Relaxed structures: Li8Mn4Br15Cl

A second Cl atom was put on Br sites at different distances from the first, in Cl-doped Li2MnBr4. All runs used one cell of 28 atoms, in which the atoms and the lattice relaxed.

Li8Mn4Br15Cl (Imm2), spin-polarized, relaxed in HSE06:
{"group": "Imm2", "cell": {"a": 7.777, "b": 15.479, "c": 11.085}, "sites": [["Br", "2a", 0, 0, 0.2589], ["Br", "2b", 0, 0.5, 0.2576], ["Br", "2b", 0, 0.5, 0.7426], ["Br", "4d", 0, 0.2491, 0.7423], ["Br", "4d", 0, 0.2499, 0.258], ["Br", "8e", 0.2402, 0.1247, 0.5017], ["Br", "8e", 0.241, 0.3754, 0.4994], ["Cl", "2a", 0, 0, 0.7333], ["Li", "8e", 0.2417, 0.1211, 0.75], ["Li", "8e", 0.2476, 0.1256, 0.2503], ["Mn", "2a", 0, 0, 0.5025], ["Mn", "2b", 0, 0.5, 0.5006], ["Mn", "4d", 0, 0.2501, 0.4991]]}

Li8Mn4Br15Cl (Imm2), spin-polarized, relaxed in PBEsol:
{"group": "Imm2", "cell": {"a": 7.639, "b": 15.189, "c": 10.876}, "sites": [["Br", "2a", 0, 0, 0.2575], ["Br", "2b", 0, 0.5, 0.2566], ["Br", "2b", 0, 0.5, 0.7441], ["Br", "4d", 0, 0.2492, 0.7434], ["Br", "4d", 0, 0.2509, 0.2567], ["Br", "8e", 0.242, 0.1248, 0.5012], ["Br", "8e", 0.2429, 0.3754, 0.4998], ["Cl", "2a", 0, 0, 0.734], ["Li", "8e", 0.2415, 0.1208, 0.7503], ["Li", "8e", 0.2481, 0.1257, 0.2504], ["Mn", "2a", 0, 0, 0.5019], ["Mn", "2b", 0, 0.5, 0.501], ["Mn", "4d", 0, 0.2502, 0.4989]]}

Li8Mn4Br15Cl (Imm2), spin-polarized, relaxed in r2SCAN:
{"group": "Imm2", "cell": {"a": 7.739, "b": 15.428, "c": 11.038}, "sites": [["Br", "2a", 0, 0, 0.2566], ["Br", "2a", 0, 0, 0.7431], ["Br", "2b", 0, 0.5, 0.7419], ["Br", "4d", 0, 0.2497, 0.7427], ["Br", "4d", 0, 0.2509, 0.257], ["Br", "8e", 0.2415, 0.3753, 0.4985], ["Br", "8e", 0.2424, 0.1246, 0.5005], ["Cl", "2b", 0, 0.5, 0.2662], ["Li", "8e", 0.2418, 0.379, 0.2498], ["Li", "8e", 0.248, 0.3744, 0.7496], ["Mn", "2a", 0, 0, 0.4993], ["Mn", "2b", 0, 0.5, 0.4979], ["Mn", "4d", 0, 0.2498, 0.501]]}

Li4Mn2Br7Cl (P1), close pair, spin-polarized, relaxed in HSE06:
28
Lattice="7.7776 -0.0022 0.0009 -3.8882 -5.508 -7.7196 -3.8913 5.5101 -7.7196" pbc="T T T"
Mn -3.897 -0.024 -13.528
Br -5.758 -0.016 -11.592
Br -2.027 -0.016 -11.587
Li -1.971 2.746 -11.572
Li -5.822 2.76 -11.57
Br -3.894 -2.689 -9.662
Br -0.019 -2.841 -9.635
Mn -3.882 0.013 -9.64
Br -3.894 2.69 -9.649
Br -0.015 2.835 -9.626
Li -1.954 -2.882 -7.728
Li 1.917 -2.753 -7.728
Br -2.022 0.013 -7.714
Br 2.008 0.007 -7.712
Li 1.866 2.749 -7.655
Li -1.908 2.861 -7.665
Cl -1.718 5.486 -7.712
Br 1.886 5.492 -7.715
Br -0.015 -2.848 -5.799
Br 3.885 -2.695 -5.792
Mn 3.897 -0.007 -5.796
Br 3.884 2.693 -5.79
Cl -0.018 2.938 -5.801
Br 2.015 0.005 -3.856
Br 5.758 0.006 -3.861
Li -1.877 2.748 -3.929
Li 1.883 2.759 -3.912
Mn 3.882 0.007 -1.911

Li4Mn2Br7Cl (P1), close pair, spin-polarized, relaxed in PBEsol:
28
Lattice="7.6437 -0.0012 0.0006 -3.8216 -5.4037 -7.5768 -3.8233 5.4045 -7.5765" pbc="T T T"
Mn -3.828 -0.018 -13.277
Br -5.67 -0.012 -11.376
Br -1.979 -0.012 -11.372
Li -5.727 2.702 -11.352
Li -1.934 2.694 -11.358
Br -0.016 -2.77 -9.475
Br -3.827 -2.651 -9.482
Mn -3.814 0.014 -9.46
Br -3.827 2.652 -9.455
Br -0.014 2.766 -9.45
Li -1.92 -2.821 -7.587
Li 1.89 -2.704 -7.587
Br -1.972 0.004 -7.57
Br 1.961 0.002 -7.569
Cl -1.695 5.388 -7.571
Br 1.868 5.392 -7.574
Li 1.837 2.695 -7.512
Li -1.872 2.804 -7.519
Br -0.014 -2.776 -5.691
Br 3.818 -2.66 -5.684
Mn 3.83 -0.011 -5.688
Br 3.817 2.652 -5.682
Cl -0.015 2.873 -5.692
Li -1.853 2.695 -3.851
Li 1.84 2.701 -3.852
Br 1.967 0 -3.784
Br 5.672 0.001 -3.789
Mn 3.816 0.01 -1.877

Li4Mn2Br7Cl (P1), close pair, spin-polarized, relaxed in r2SCAN:
28
Lattice="7.7396 -0.0017 0.0007 -3.8692 -5.4845 -7.6939 -3.8717 5.4859 -7.6937" pbc="T T T"
Mn -3.876 -0.021 -13.483
Br -5.739 -0.014 -11.554
Br -2.007 -0.014 -11.547
Li -5.797 2.745 -11.53
Li -1.959 2.735 -11.534
Br -0.017 -2.821 -9.611
Br -3.875 -2.685 -9.63
Mn -3.862 0.013 -9.606
Br -3.874 2.686 -9.61
Br -0.015 2.816 -9.594
Li -1.947 -2.87 -7.702
Li 1.911 -2.743 -7.703
Br -2 0.009 -7.687
Br 1.988 0.006 -7.686
Cl -1.717 5.466 -7.687
Br 1.888 5.47 -7.69
Li 1.86 2.736 -7.629
Li -1.901 2.847 -7.639
Br -0.015 -2.827 -5.78
Br 3.867 -2.692 -5.772
Mn 3.879 -0.008 -5.777
Br 3.866 2.689 -5.771
Cl -0.015 2.92 -5.781
Li -1.875 2.735 -3.912
Li 1.869 2.744 -3.906
Br 1.995 0.004 -3.843
Br 5.741 0.005 -3.85
Mn 3.864 0.008 -1.905

Li4Mn2Br7Cl (Imm2), middle pair, spin-polarized, relaxed in HSE06:
{"group": "Imm2", "cell": {"a": 7.728, "b": 15.418, "c": 11.077}, "sites": [["Br", "2a", 0, 0, 0.2573], ["Br", "2a", 0, 0, 0.7427], ["Br", "4d", 0, 0.2512, 0.7418], ["Br", "4d", 0, 0.2512, 0.2582], ["Br", "8e", 0.2417, 0.3756, 0.5], ["Br", "8e", 0.2433, 0.1243, 0.5], ["Cl", "2b", 0, 0.5, 0.2677], ["Cl", "2b", 0, 0.5, 0.7323], ["Li", "8e", 0.2391, 0.3786, 0.2503], ["Li", "8e", 0.2391, 0.3786, 0.7497], ["Mn", "2a", 0, 0, 0.5], ["Mn", "2b", 0, 0.5, 0.5], ["Mn", "4d", 0, 0.2497, 0.5]]}

Li4Mn2Br7Cl (Imm2), middle pair, spin-polarized, relaxed in PBEsol:
{"group": "Imm2", "cell": {"a": 7.587, "b": 15.128, "c": 10.873}, "sites": [["Br", "2b", 0, 0.5, 0.2562], ["Br", "2b", 0, 0.5, 0.7439], ["Br", "4d", 0, 0.2501, 0.743], ["Br", "4d", 0, 0.2502, 0.2571], ["Br", "8e", 0.2435, 0.1246, 0.5], ["Br", "8e", 0.2455, 0.3758, 0.5001], ["Cl", "2a", 0, 0, 0.2669], ["Cl", "2a", 0, 0, 0.7331], ["Li", "8e", 0.2397, 0.1214, 0.2501], ["Li", "8e", 0.2397, 0.1214, 0.7498], ["Mn", "2a", 0, 0, 0.5], ["Mn", "2b", 0, 0.5, 0.5], ["Mn", "4d", 0, 0.2505, 0.5]]}

Li4Mn2Br7Cl (Imm2), middle pair, spin-polarized, relaxed in r2SCAN:
{"group": "Imm2", "cell": {"a": 7.689, "b": 15.364, "c": 11.031}, "sites": [["Br", "2b", 0, 0.5, 0.2567], ["Br", "2b", 0, 0.5, 0.7435], ["Br", "4d", 0, 0.2494, 0.2576], ["Br", "4d", 0, 0.2494, 0.7425], ["Br", "8e", 0.2429, 0.1245, 0.5001], ["Br", "8e", 0.2448, 0.3759, 0.5001], ["Cl", "2a", 0, 0, 0.2672], ["Cl", "2a", 0, 0, 0.7328], ["Li", "8e", 0.2398, 0.1214, 0.7496], ["Li", "8e", 0.2399, 0.1214, 0.2502], ["Mn", "2a", 0, 0, 0.4999], ["Mn", "2b", 0, 0.5, 0.5001], ["Mn", "4d", 0, 0.2504, 0.5]]}

Li4Mn2Br7Cl (Imm2), far pair, spin-polarized, relaxed in HSE06:
{"group": "Imm2", "cell": {"a": 7.722, "b": 15.42, "c": 11.082}, "sites": [["Br", "2a", 0, 0, 0.2591], ["Br", "2b", 0, 0.5, 0.2591], ["Br", "4d", 0, 0.25, 0.7422], ["Br", "4d", 0, 0.25, 0.2584], ["Br", "8e", 0.2426, 0.1244, 0.501], ["Br", "8e", 0.2426, 0.3756, 0.501], ["Cl", "2a", 0, 0, 0.7334], ["Cl", "2b", 0, 0.5, 0.7335], ["Li", "8e", 0.2445, 0.3781, 0.7503], ["Li", "8e", 0.2446, 0.1219, 0.7503], ["Mn", "2a", 0, 0, 0.5034], ["Mn", "2b", 0, 0.5, 0.5034], ["Mn", "4d", 0, 0.25, 0.4983]]}

Li4Mn2Br7Cl (Imm2), far pair, spin-polarized, relaxed in PBEsol:
{"group": "Imm2", "cell": {"a": 7.585, "b": 15.131, "c": 10.877}, "sites": [["Br", "2a", 0, 0, 0.2579], ["Br", "2b", 0, 0.5, 0.2579], ["Br", "4d", 0, 0.25, 0.7431], ["Br", "4d", 0, 0.25, 0.257], ["Br", "8e", 0.2445, 0.3756, 0.5009], ["Br", "8e", 0.2445, 0.1244, 0.5009], ["Cl", "2a", 0, 0, 0.7344], ["Cl", "2b", 0, 0.5, 0.7345], ["Li", "8e", 0.2437, 0.3784, 0.7508], ["Li", "8e", 0.2438, 0.1216, 0.7507], ["Mn", "2a", 0, 0, 0.5031], ["Mn", "2b", 0, 0.5, 0.5031], ["Mn", "4d", 0, 0.25, 0.4977]]}

Li4Mn2Br7Cl (Imm2), far pair, spin-polarized, relaxed in r2SCAN:
{"group": "Imm2", "cell": {"a": 7.685, "b": 15.367, "c": 11.033}, "sites": [["Br", "2a", 0, 0, 0.2582], ["Br", "2b", 0, 0.5, 0.2582], ["Br", "4d", 0, 0.2499, 0.7427], ["Br", "4d", 0, 0.25, 0.2577], ["Br", "8e", 0.2439, 0.3756, 0.5009], ["Br", "8e", 0.2439, 0.1244, 0.5009], ["Cl", "2a", 0, 0, 0.734], ["Cl", "2b", 0, 0.5, 0.7341], ["Li", "8e", 0.2442, 0.1217, 0.7506], ["Li", "8e", 0.2444, 0.3782, 0.7507], ["Mn", "2a", 0, 0, 0.5031], ["Mn", "2b", 0, 0.5, 0.5032], ["Mn", "4d", 0, 0.25, 0.4981]]}

Li2MnBr4 (Amm2), spin-polarized, relaxed in HSE06:
{"group": "Amm2", "cell": {"a": 3.884, "b": 7.83, "c": 11.089}, "sites": [["Br", "2b", 0.5, 0, 0.2576], ["Br", "2b", 0.5, 0, 0.7424], ["Br", "4d", 0, 0.2387, 0.5], ["Li", "4d", 0, 0.25, 0.25], ["Mn", "2b", 0.5, 0, 0.5]]}

Li2MnBr4 (Amm2), spin-polarized, relaxed in PBEsol:
{"group": "Amm2", "cell": {"a": 3.813, "b": 7.694, "c": 10.874}, "sites": [["Br", "2b", 0.5, 0, 0.2562], ["Br", "2b", 0.5, 0, 0.7438], ["Br", "4d", 0, 0.2404, 0.5], ["Li", "4d", 0, 0.25, 0.7501], ["Mn", "2b", 0.5, 0, 0.5]]}

Li2MnBr4 (Amm2), spin-polarized, relaxed in r2SCAN:
{"group": "Amm2", "cell": {"a": 3.872, "b": 7.792, "c": 11.042}, "sites": [["Br", "2b", 0.5, 0, 0.2568], ["Br", "2b", 0.5, 0, 0.7431], ["Br", "4d", 0, 0.24, 0.4999], ["Li", "4d", 0, 0.25, 0.2501], ["Mn", "2b", 0.5, 0, 0.5]]}
